Relaxed structures: Ba4PI5

In Ba4PI5, a fraction x of the I atoms was replaced by Br. Every composition used one cell of 10 atoms with 5 of these sites, and the atoms and the lattice relaxed.

Ba4PI5 (C2/m), relaxed in r2SCAN:
{"group": "C2/m", "cell": {"a": 21.455, "b": 4.926, "c": 9.596, "beta": 106.42}, "sites": [["Ba", "4i", 0.0011, 0.5, 0.2291], ["Ba", "4i", 0.157, 0, 0.1032], ["I", "2c", 0, 0, 0.5], ["I", "4i", 0.1688, 0.5, 0.3563], ["I", "4i", 0.1694, 0.5, 0.8509], ["P", "2a", 0, 0, 0]]}

Ba4PI2Br3 (Cm), relaxed in PBEsol:
{"group": "Cm", "cell": {"a": 20.889, "b": 4.791, "c": 8.862, "beta": 112.29}, "sites": [["Ba", "2a", 0.0008, 0.5, 0.2476], ["Ba", "2a", 0.1725, 0, 0.1662], ["Ba", "2a", 0.3369, 0.5, 0.8637], ["Ba", "2a", 0.4991, 0, 0.7639], ["Br", "2a", 0.164, 0.5, 0.389], ["Br", "2a", 0.333, 0, 0.1035], ["Br", "2a", 0.497, 0.5, 0.5027], ["I", "2a", 0.1723, 0.5, 0.8831], ["I", "2a", 0.3232, 0, 0.5746], ["P", "2a", 0.0011, 0, 0.0058]]}

Ba4PIBr4 (Cm), relaxed in PBEsol:
{"group": "Cm", "cell": {"a": 20.122, "b": 4.806, "c": 8.764, "beta": 111.22}, "sites": [["Ba", "2a", 0.0054, 0.5, 0.7596], ["Ba", "2a", 0.1728, 0, 0.1612], ["Ba", "2a", 0.3267, 0.5, 0.8268], ["Ba", "2a", 0.492, 0, 0.2311], ["Br", "2a", 0.1749, 0.5, 0.9193], ["Br", "2a", 0.3239, 0, 0.0747], ["Br", "2a", 0.3362, 0, 0.5945], ["Br", "2a", 0.4951, 0.5, 0.4929], ["I", "2a", 0.1715, 0.5, 0.4411], ["P", "2a", 0.0016, 0, 0.9988]]}

Ba4PBr5 (Immm), relaxed in r2SCAN:
{"group": "Immm", "cell": {"a": 4.877, "b": 8.826, "c": 18.587}, "sites": [["Ba", "4h", 0, 0.26, 0.5], ["Ba", "4i", 0, 0, 0.1785], ["Br", "2d", 0, 0.5, 0], ["Br", "8l", 0, 0.25, 0.3269], ["P", "2a", 0, 0, 0]]}

Ba4PBr5 (Immm), relaxed in PBEsol:
{"group": "Immm", "cell": {"a": 4.812, "b": 8.693, "c": 18.253}, "sites": [["Ba", "4h", 0, 0.2592, 0.5], ["Ba", "4i", 0, 0, 0.1792], ["Br", "2d", 0, 0.5, 0], ["Br", "8l", 0, 0.2508, 0.3262], ["P", "2a", 0, 0, 0]]}
